NaYMn3O8 (P3m1)

The starting structure is that of LiYMo3O8 (P3m1), with Mo replaced by Mn, and Li replaced by Na.

VASP relaxed the atoms and the lattice in PBE+U, with PBE PAW potentials (O, Na_pv, Mn_pv, Y_sv), a 520 eV cutoff, Gaussian smearing of 0.05 eV, U = 3.9 eV on Mn d and 5×5×4 k-points along the computed cell's own vectors. r2SCAN was run once at that geometry, with no U, from the same starting spins. The spins are collinear and spin–orbit coupling is left out, so no moment has an orbital part. An atom's moment is the part within a sphere round it, so the atoms' moments needn't add up to the cell's. In a test, such moments on V to Ni lay typically 0.2 to 0.4 μB from measured ordered moments. In a test, a search of spin orders like the one below ended with antiparallel spins for three in four known antiferromagnets, and with parallel ones for seven in eight ferromagnets.

Computing times, on virtual CPUs of a shared server
Method | k-points | Work | Runs | Total CPU time
PBE+U (VASP) | 5×5×4 | 1 cell of 13 atoms, relaxed | 6 | 2.2 h
r2SCAN (VASP) | 5×5×4 | 1 cell of 13 atoms, fixed geometry | 1 | 12 min
A total includes any relaxation, mostly from another method's geometry, and further runs for band edges, spin states, other properties or references, whose cells and meshes can differ.

The PBE+U formation energy is against the pure elements, each relaxed by the same method but with no U on Mn. It includes the fitted corrections of Wang et al. (2021) that the Materials Project uses: −0.687 eV for each O and −1.668 eV for each Mn. In a test on known compounds, such values lay typically 0.05 eV per atom from measured enthalpies, and over 0.18 in one case of ten. It doesn't show whether the crystal is stable against other compounds.

The crystal is trigonal (P3m1). Its 13-atom cell in fractional coordinates:
a, b, c = 5.805, 5.805, 5.23 Å; α, β, γ = 90°, 90°, 120°
O 0 0 0.0901
O 0.0196 0.5098 0.0459
O 0.4902 0.9804 0.0459
O 0.4902 0.5098 0.0459
O 0.3333 0.6667 0.4399
O 0.3257 0.1628 0.4551
O 0.8372 0.6743 0.4551
O 0.8372 0.1628 0.4551
Na 0 0 0.7112
Mn 0.17 0.34 0.2522
Mn 0.66 0.83 0.2522
Mn 0.17 0.83 0.2522
Y 0.6667 0.3333 0.751

Spin moments in μB, in the same order of atoms:
PBE+U: −0.07 −0.06 −0.06 −0.06 −0.10 −0.06 −0.06 −0.06 0.00 3.14 3.14 3.14 0.00
r2SCAN: 0.00 0.02 0.02 0.02 −0.01 0.00 0.00 0.00 0.00 2.91 2.91 2.91 0.02

Net spin moment of the 13-atom cell: PBE+U gives 9.00 μB, r2SCAN gives 9.00 μB
Formation energy: PBE+U gives −2.188 eV/atom
Volume: PBE+U gives 11.74 Å³ per atom

In PBE+U the state given has parallel spins, and a gap at the computed k-points. Its spins started with sizes of 5 μB on Mn. The crystal was first relaxed from a start with parallel spins, and two other patterns of signs were then tried at that geometry. The first state is the one given. The nearest other had antiparallel spins that cancel, and lay 2 meV per atom of Mn above it. So small a difference leaves the true order open. The relaxation kept the symmetry of the atoms and their starting spins. Any distortions of under 0.02 Å were then averaged out.